Relaxed structures: GaAl3P2As2

In GaAl3P2As2, one Ga atom in 4 was replaced by Ge or Sn. All runs used one cell of 32 atoms, in which the atoms and the lattice relaxed.

GaAl3P2As2 (Cmm2), relaxed in r2SCAN (our DFT code):
{"group": "Cmm2", "cell": {"a": 7.88, "b": 7.88, "c": 5.574}, "sites": [["Al", "2a", 0, 0, 0.5093], ["Al", "4c", 0.25, 0.25, 0.9917], ["As", "4d", 0.2491, 0, 0.2497], ["Ga", "2b", 0, 0.5, 0.5071], ["P", "4e", 0, 0.2502, 0.7503]]}

GaAl3P2As2 (Cmm2), relaxed in r2SCAN+D3(BJ)-ATM (our DFT code):
{"group": "Cmm2", "cell": {"a": 7.852, "b": 7.853, "c": 5.555}, "sites": [["Al", "2a", 0, 0, 0.5094], ["Al", "4c", 0.25, 0.25, 0.9917], ["As", "4d", 0.2491, 0, 0.2498], ["Ga", "2b", 0, 0.5, 0.5071], ["P", "4e", 0, 0.2503, 0.7503]]}

GaAl3P2As2 (Cmm2), relaxed in LDA (CP2K):
{"group": "Cmm2", "cell": {"a": 7.811, "b": 7.811, "c": 5.528}, "sites": [["Al", "2a", 0, 0, 0.4904], ["Al", "4c", 0.25, 0.25, 0.0084], ["As", "4e", 0, 0.2489, 0.7504], ["Ga", "2b", 0, 0.5, 0.4927], ["P", "4d", 0.2498, 0.5, 0.2496]]}

Ge substituting for Ga in GaAl3P2As2 (Cmm2), 1 in 4, relaxed in r2SCAN (our DFT code):
{"group": "Fmm2", "cell": {"a": 15.749, "b": 15.827, "c": 11.165}, "sites": [["Al", "8c", 0, 0.2489, 0.9958], ["Al", "8d", 0.2493, 0, 0.9938], ["Al", "16e", 0.1245, 0.126, 0.755], ["Al", "16e", 0.1258, 0.1252, 0.2536], ["As", "8d", 0.1256, 0, 0.1257], ["As", "8d", 0.1271, 0, 0.6275], ["As", "16e", 0.1246, 0.2499, 0.1253], ["Ga", "4a", 0, 0, 0.9963], ["Ga", "8b", 0.25, 0.25, 0.4959], ["Ge", "4a", 0, 0, 0.495], ["P", "8c", 0, 0.1247, 0.8756], ["P", "8c", 0, 0.1281, 0.3729], ["P", "16e", 0.2498, 0.1251, 0.8748]]}

Ge substituting for Ga in GaAl3P2As2 (Cmm2), 1 in 4, relaxed in PBEsol (our DFT code):
{"group": "Fmm2", "cell": {"a": 15.734, "b": 15.796, "c": 11.134}, "sites": [["Al", "8c", 0, 0.2492, 0.9955], ["Al", "8d", 0.2493, 0, 0.9926], ["Al", "16e", 0.1243, 0.1262, 0.7551], ["Al", "16e", 0.1259, 0.1248, 0.254], ["As", "8d", 0.1258, 0, 0.1252], ["As", "8d", 0.1272, 0, 0.627], ["As", "16e", 0.1245, 0.2497, 0.1252], ["Ga", "4a", 0, 0, 0.9962], ["Ga", "8b", 0.25, 0.25, 0.496], ["Ge", "4a", 0, 0, 0.496], ["P", "8c", 0, 0.1246, 0.8757], ["P", "8c", 0, 0.1266, 0.3738], ["P", "16e", 0.2496, 0.1254, 0.8747]]}

Ge substituting for Ga in GaAl3P2As2 (Cmm2), 1 in 4, relaxed in r2SCAN+D3(BJ)-ATM (our DFT code):
{"group": "Fmm2", "cell": {"a": 15.697, "b": 15.767, "c": 11.114}, "sites": [["Al", "8c", 0, 0.249, 0.9958], ["Al", "8d", 0.2493, 0, 0.9935], ["Al", "16e", 0.1244, 0.1261, 0.7549], ["Al", "16e", 0.1258, 0.125, 0.2537], ["As", "8d", 0.1257, 0, 0.1255], ["As", "8d", 0.127, 0, 0.6272], ["As", "16e", 0.1246, 0.2498, 0.1253], ["Ga", "4a", 0, 0, 0.9963], ["Ga", "8b", 0.25, 0.25, 0.4959], ["Ge", "4a", 0, 0, 0.4953], ["P", "8c", 0, 0.1247, 0.8756], ["P", "8c", 0, 0.1275, 0.3733], ["P", "16e", 0.2497, 0.1252, 0.8747]]}

Ge substituting for Ga in GaAl3P2As2 (Cmm2), 1 in 4, relaxed in LDA (CP2K):
{"group": "Fmm2", "cell": {"a": 15.613, "b": 15.684, "c": 11.049}, "sites": [["Al", "8c", 0, 0.2492, 0.9958], ["Al", "8d", 0.2494, 0, 0.9929], ["Al", "16e", 0.1243, 0.1262, 0.7548], ["Al", "16e", 0.1259, 0.1247, 0.254], ["As", "8d", 0.126, 0, 0.1254], ["As", "8d", 0.127, 0, 0.6268], ["As", "16e", 0.1244, 0.2496, 0.1255], ["Ga", "4a", 0, 0, 0.9961], ["Ga", "8b", 0.25, 0.25, 0.4959], ["Ge", "4a", 0, 0, 0.4958], ["P", "8c", 0, 0.1249, 0.8756], ["P", "8c", 0, 0.1266, 0.374], ["P", "16e", 0.2496, 0.1252, 0.8745]]}

Sn substituting for Ga in GaAl3P2As2 (Cmm2), 1 in 4, relaxed in r2SCAN (our DFT code):
{"group": "Fmm2", "cell": {"a": 15.791, "b": 15.879, "c": 11.204}, "sites": [["Al", "8c", 0, 0.2468, 0.9958], ["Al", "8d", 0.2475, 0, 0.9933], ["Al", "16e", 0.1254, 0.1271, 0.7573], ["Al", "16e", 0.127, 0.1261, 0.2516], ["As", "8d", 0.1249, 0, 0.126], ["As", "8d", 0.1335, 0, 0.6341], ["As", "16e", 0.1249, 0.2494, 0.6245], ["Ga", "4a", 0, 0, 0.9961], ["Ga", "8b", 0.25, 0.25, 0.4956], ["P", "8c", 0, 0.1239, 0.8754], ["P", "8c", 0, 0.1342, 0.3665], ["P", "16e", 0.2496, 0.1254, 0.3757], ["Sn", "4a", 0, 0, 0.4947]]}

Sn substituting for Ga in GaAl3P2As2 (Cmm2), 1 in 4, relaxed in PBEsol (our DFT code):
{"group": "Fmm2", "cell": {"a": 15.76, "b": 15.841, "c": 11.188}, "sites": [["Al", "8c", 0, 0.2469, 0.9955], ["Al", "8d", 0.2474, 0, 0.9922], ["Al", "16e", 0.1253, 0.1274, 0.7576], ["Al", "16e", 0.1271, 0.1259, 0.2519], ["As", "8d", 0.125, 0, 0.1256], ["As", "8d", 0.1339, 0, 0.6341], ["As", "16e", 0.1249, 0.2495, 0.6243], ["Ga", "4a", 0, 0, 0.9961], ["Ga", "8b", 0.25, 0.25, 0.4956], ["P", "8c", 0, 0.1237, 0.8755], ["P", "8c", 0, 0.1335, 0.3668], ["P", "16e", 0.2497, 0.1258, 0.3757], ["Sn", "4a", 0, 0, 0.4956]]}

Sn substituting for Ga in GaAl3P2As2 (Cmm2), 1 in 4, relaxed in r2SCAN+D3(BJ)-ATM (our DFT code):
{"group": "Fmm2", "cell": {"a": 15.731, "b": 15.819, "c": 11.165}, "sites": [["Al", "8c", 0, 0.2469, 0.9959], ["Al", "8d", 0.2475, 0, 0.9931], ["Al", "16e", 0.1254, 0.1272, 0.7573], ["Al", "16e", 0.127, 0.1261, 0.2516], ["As", "8d", 0.1249, 0, 0.1259], ["As", "8d", 0.1334, 0, 0.634], ["As", "16e", 0.1249, 0.2494, 0.6245], ["Ga", "4a", 0, 0, 0.9961], ["Ga", "8b", 0.25, 0.25, 0.4955], ["P", "8c", 0, 0.1239, 0.8754], ["P", "8c", 0, 0.134, 0.3666], ["P", "16e", 0.2496, 0.1254, 0.3757], ["Sn", "4a", 0, 0, 0.4947]]}

Sn substituting for Ga in GaAl3P2As2 (Cmm2), 1 in 4, relaxed in LDA (CP2K):
{"group": "Fmm2", "cell": {"a": 15.634, "b": 15.715, "c": 11.108}, "sites": [["Al", "8c", 0, 0.2471, 0.9958], ["Al", "8d", 0.2476, 0, 0.9922], ["Al", "16e", 0.1252, 0.1273, 0.7572], ["Al", "16e", 0.1271, 0.1257, 0.2519], ["As", "8d", 0.1253, 0, 0.1256], ["As", "8d", 0.1333, 0, 0.6334], ["As", "16e", 0.1247, 0.2496, 0.6247], ["Ga", "4a", 0, 0, 0.996], ["Ga", "8b", 0.25, 0.25, 0.4955], ["P", "8c", 0, 0.124, 0.8754], ["P", "8c", 0, 0.1327, 0.3675], ["P", "16e", 0.2498, 0.1255, 0.3754], ["Sn", "4a", 0, 0, 0.4959]]}
